Relaxed structures: ScCuO2

Hydrostatic pressure was applied to ScCuO2. The atoms and the lattice relaxed at each pressure.

ScCuO2 (R-3m), at 1.5 GPa, relaxed in PBEsol (VASP):
{"group": "R-3m", "cell": {"a": 3.192, "c": 16.965}, "sites": [["Cu", "3a", 0, 0, 0], ["O", "6c", 0, 0, 0.1069], ["Sc", "3b", 0, 0, 0.5]]}

ScCuO2 (R-3m), at 3 GPa, relaxed in PBEsol (VASP):
{"group": "R-3m", "cell": {"a": 3.178, "c": 16.947}, "sites": [["Cu", "3a", 0, 0, 0], ["O", "6c", 0, 0, 0.1067], ["Sc", "3b", 0, 0, 0.5]]}

ScCuO2 (R-3m), at 3 GPa, relaxed in r2SCAN (VASP):
{"group": "R-3m", "cell": {"a": 3.196, "c": 17.053}, "sites": [["Cu", "3a", 0, 0, 0], ["O", "6c", 0, 0, 0.1067], ["Sc", "3b", 0, 0, 0.5]]}

ScCuO2 (R-3m), at 4.5 GPa, relaxed in PBEsol (VASP):
{"group": "R-3m", "cell": {"a": 3.164, "c": 16.93}, "sites": [["Cu", "3a", 0, 0, 0], ["O", "6c", 0, 0, 0.1066], ["Sc", "3b", 0, 0, 0.5]]}

ScCuO2 (R-3m), at 4.5 GPa, relaxed in r2SCAN (VASP):
{"group": "R-3m", "cell": {"a": 3.182, "c": 17.033}, "sites": [["Cu", "3a", 0, 0, 0], ["O", "6c", 0, 0, 0.1066], ["Sc", "3b", 0, 0, 0.5]]}

ScCuO2 (R-3m), at 6 GPa, relaxed in PBEsol (VASP):
{"group": "R-3m", "cell": {"a": 3.151, "c": 16.914}, "sites": [["Cu", "3a", 0, 0, 0], ["O", "6c", 0, 0, 0.1065], ["Sc", "3b", 0, 0, 0.5]]}

ScCuO2 (R-3m), at 6 GPa, relaxed in r2SCAN (VASP):
{"group": "R-3m", "cell": {"a": 3.169, "c": 17.015}, "sites": [["Cu", "3a", 0, 0, 0], ["O", "6c", 0, 0, 0.1065], ["Sc", "3b", 0, 0, 0.5]]}
